Trigonal PbZn3S3Te from first principles

This crystal was built from PbCd3S3Te (R3m; itself made from CdS by substitution) by replacing Cd by Zn.

We optimised the atoms and lattice with plane-wave r2SCAN in VASP, keeping the symmetry. We then ran the hybrid HSE06 (VASP) on the result. For comparison we relaxed it with PBEsol (VASP).

Computing times, on virtual CPUs of a shared Intel Xeon server
Method | k-points | One run
r2SCAN (VASP) | 7×7×7 | 4.4 min on 4 CPUs
PBEsol (VASP) | 7×7×7 | 3.1 min on 1 CPU
HSE06 (VASP) | 4×4×4 | 5.3 min on 16 CPUs
One run is the wall time to compute the 8-atom cell from scratch, at fixed geometry with those k-points, plus any analysis of its bands, orbitals and charges, which differs between methods. Semilocal runs correct the energies, forces and stresses of HSE06 (VASP) for a coarse k-mesh, and a single run's time leaves them out.

A machine-learned potential finds that this structure, once disturbed, distorts and gains at least 21 meV per atom. Spin-orbit coupling is left out of the properties listed below, though the crystal holds Pb and Te. The formation energy's elemental references include the S8 molecule. The HSE06 k-mesh is coarse, which can put its gap about 0.1 eV off.

The crystal is trigonal (R3m). Its primitive cell in JSON:
{"lattice_angstrom": [[1.9618, 3.3979, 0.0], [-1.9618, 3.3979, 0.0], [0.0, -2.2652, 14.5565]], "species": ["S", "S", "S", "Zn", "Zn", "Zn", "Te", "Pb"], "fractional": [[0.9463, 0.9463, 0.839], [0.4199, 0.4199, 0.2598], [0.6828, 0.6828, 0.0485], [0.0018, 0.0018, 0.0055], [0.2656, 0.2656, 0.7968], [0.7382, 0.7382, 0.2145], [0.203, 0.203, 0.6089], [0.4923, 0.4923, 0.477]]}

Property | r2SCAN | HSE06 | PBEsol
Band gap (eV) | 0.55 | 0.84 | 0.11
Formation energy (eV/atom) | −0.688 | n/a | −0.535
Volume per atom (Å³) | 24.26 | n/a | 23.66
Harmonic-mean electron mass (m_e) | 0.624 | n/a | n/a
Harmonic-mean hole mass (m_e) | 0.40 | n/a | n/a

In r2SCAN the gap is indirect; the valence edge is mainly Te p.

At 0 K, the machine-learned potential MACE-MPA-0 finds a vibration that is very soft or unstable.